Relaxed structures: Mg2AuAg

One point defect at a time was put into Mg2AuAg: Mg vacancy; Mg-on-Au antisite; N interstitial. The perfect cell has 32 atoms. Its lattice was held, and the atoms relaxed.

Mg2AuAg (P4/mmm), relaxed in r2SCAN:
{"group": "P4/mmm", "cell": {"a": 4.626, "c": 3.308}, "sites": [["Ag", "1a", 0, 0, 0], ["Au", "1c", 0.5, 0.5, 0], ["Mg", "2e", 0, 0.5, 0.5]]}

Mg2AuAg (P4/mmm), relaxed in PBEsol:
{"group": "P4/mmm", "cell": {"a": 4.608, "c": 3.287}, "sites": [["Ag", "1a", 0, 0, 0], ["Au", "1c", 0.5, 0.5, 0], ["Mg", "2e", 0, 0.5, 0.5]]}

A neutral Mg vacancy in Mg2AuAg (P4/mmm), 32-atom cell, relaxed in r2SCAN:
{"group": "Immm", "cell": {"a": 9.252, "b": 9.252, "c": 13.234}, "sites": [["Ag", "8m", 0.2349, 0, 0.1186], ["Ag", "8m", 0.2488, 0.5, 0.125], ["Au", "8l", 0, 0.2484, 0.3766], ["Au", "8l", 0, 0.2511, 0.1259], ["Mg", "2b", 0, 0.5, 0.5], ["Mg", "2c", 0, 0, 0.5], ["Mg", "2d", 0, 0.5, 0], ["Mg", "4i", 0, 0, 0.2504], ["Mg", "4j", 0, 0.5, 0.2546], ["Mg", "8k", 0.25, 0.25, 0.25], ["Mg", "8n", 0.2466, 0.25, 0]]}

A neutral Mg vacancy in Mg2AuAg (P4/mmm), 32-atom cell, relaxed in PBEsol:
{"group": "Immm", "cell": {"a": 9.215, "b": 9.215, "c": 13.149}, "sites": [["Ag", "8m", 0.2356, 0, 0.1189], ["Ag", "8m", 0.2491, 0.5, 0.1248], ["Au", "8l", 0, 0.2483, 0.3764], ["Au", "8l", 0, 0.2496, 0.1251], ["Mg", "2b", 0, 0.5, 0.5], ["Mg", "2c", 0, 0, 0.5], ["Mg", "2d", 0, 0.5, 0], ["Mg", "4i", 0, 0, 0.2498], ["Mg", "4j", 0, 0.5, 0.2539], ["Mg", "8k", 0.25, 0.25, 0.25], ["Mg", "8n", 0.2467, 0.2496, 0]]}

A neutral Mg-on-Au antisite in Mg2AuAg (P4/mmm), 32-atom cell, relaxed in r2SCAN:
{"group": "I4/mmm", "cell": {"a": 9.252, "c": 13.234}, "sites": [["Ag", "8f", 0.25, 0.25, 0.25], ["Ag", "8h", 0.2437, 0.2437, 0.5], ["Au", "2a", 0, 0, 0], ["Au", "4c", 0, 0.5, 0], ["Au", "4d", 0, 0.5, 0.25], ["Au", "4e", 0, 0, 0.2627], ["Mg", "2b", 0, 0, 0.5], ["Mg", "16n", 0, 0.246, 0.124], ["Mg", "16n", 0, 0.2606, 0.3709]]}

A neutral Mg-on-Au antisite in Mg2AuAg (P4/mmm), 32-atom cell, relaxed in PBEsol:
{"group": "I4/mmm", "cell": {"a": 9.215, "c": 13.149}, "sites": [["Ag", "8f", 0.25, 0.25, 0.25], ["Ag", "8h", 0.2442, 0.2442, 0], ["Au", "2b", 0, 0, 0.5], ["Au", "4c", 0, 0.5, 0], ["Au", "4d", 0, 0.5, 0.25], ["Au", "4e", 0, 0, 0.2386], ["Mg", "2a", 0, 0, 0], ["Mg", "16n", 0, 0.2463, 0.3759], ["Mg", "16n", 0, 0.2602, 0.1291]]}

A neutral N interstitial in Mg2AuAg (P4/mmm), 32-atom cell, relaxed in r2SCAN:
{"group": "I4/mmm", "cell": {"a": 9.252, "c": 13.234}, "sites": [["Ag", "4e", 0, 0, 0.1638], ["Ag", "4e", 0, 0, 0.3746], ["Ag", "8g", 0, 0.5, 0.1146], ["Au", "16m", 0.2484, 0.2484, 0.3743], ["Mg", "8i", 0, 0.2284, 0], ["Mg", "8j", 0, 0.247, 0.5], ["Mg", "16n", 0, 0.2608, 0.253], ["N", "2a", 0, 0, 0]]}

A neutral N interstitial in Mg2AuAg (P4/mmm), 32-atom cell, relaxed in PBEsol:
{"group": "I4/mmm", "cell": {"a": 9.215, "c": 13.149}, "sites": [["Ag", "4e", 0, 0, 0.1627], ["Ag", "4e", 0, 0, 0.3739], ["Ag", "8g", 0, 0.5, 0.1145], ["Au", "16m", 0.2484, 0.2484, 0.3742], ["Mg", "8i", 0, 0.2299, 0], ["Mg", "8j", 0, 0.2466, 0.5], ["Mg", "16n", 0, 0.2608, 0.2528], ["N", "2a", 0, 0, 0]]}
